Tetragonal TaPdAl from first principles

TaPdAl was built from TaPtAl (I4mm) by replacing Pt by Pd.

How was it computed?
r2SCAN: meta-GGA DFT (our DFT code), gave the structure
HSE06: hybrid DFT (our DFT code), relaxed for itself

Computing times, on virtual CPUs of a shared Intel Xeon server
Method | k-points | One run
r2SCAN (our DFT code) | 12×12×12 | 66 s on 1 CPU
r2SCAN+D3(BJ) (our DFT code) | 12×12×12 | 33 s on 1 CPU
HSE03 (our DFT code) | 10×10×10 | 56 s on 4 CPUs
HSE06 (our DFT code) | 10×10×10 | 58 s on 4 CPUs
RPA@r2SCAN (VASP) | n/a | not given
One run is the wall time to compute the 3-atom cell from scratch, at fixed geometry with those k-points, plus any analysis of its bands, orbitals and charges, which differs between methods. The RPA's time for a cell covers about twenty starts of its program, on the primitive cell and several k-meshes, which count as one run.

The plasma energy is the unscreened one, from the bands' slopes on the Fermi surface, which was sampled on a fine grid of its own, and not on the k-mesh. It is not the plasmon's energy, which is shifted by transitions between bands. Among metals that have been measured, Drude fits to optical data mostly come within 10% of such values for simple and noble metals. They are up to about 40% lower for transition metals and their compounds, and lower still for strongly correlated ones. The mean over directions is a root mean square. Spin-orbit coupling can matter with Ta: in tests on metals with 5d elements, it lowered the plasma energy by 5% typically and 17% at most. The resistivity is only the part that phonons cause in a perfect, ordered crystal, by the Boltzmann equation with harmonic phonons and no thermal expansion. In tests, half of 74 compounds measured 1.1 to 2 times r2SCAN's value, or 1.2 to 2.1 times PBEsol's, in part from their defects. A quarter measured more, carbides often several times as much, and a few about a third less than was computed. Spin-orbit coupling is left out, and can matter with Ta: in tests with Ta, W, Re, Ir and Pt, leaving it out put the resistivity 4 to 36% low. The mean over directions is the inverse of the mean conductivity, and is near a polycrystal's value. HSE06 tends to make a metal's bands too wide and its moments too large, so a GGA is often nearer to measurement.

Where are the atoms?
The crystal is tetragonal (I4mm). Its primitive cell in extended XYZ format, in Å:
3
Lattice="0 -2.88 0 -2.88 0 0 1.44 -1.44 -5.5758" pbc="T T T"
Al 0 -2.88 -3.651
Ta 0 -2.88 0
Pd -1.44 -1.44 -2.053

What does the calculation predict?
Property | r2SCAN | HSE06
Formation energy (eV/atom) | −0.560 | −0.653
Volume per atom (Å³) | 15.42 | 15.39
Resistivity from phonons at 300 K (mean over directions), in μΩ cm | 14.9 | n/a
Drude plasma energy (mean over directions), in eV | 4.15 | n/a

It has no band gap in r2SCAN, and the states at the Fermi level are mainly Ta d and Pd d. It has none in HSE03 or HSE06 either.

What is known of its stability?
At 0 K, r2SCAN finds no imaginary vibration in a supercell of 375 atoms. The RPA's numerical error is about 5 meV per atom in a crystal with a clear gap and 15 in one without, or at times three times that, so it doesn't resolve smaller differences. In RPA@r2SCAN (VASP), at the r2SCAN geometry, this crystal's formation energy from the elements is −0.548 eV/atom.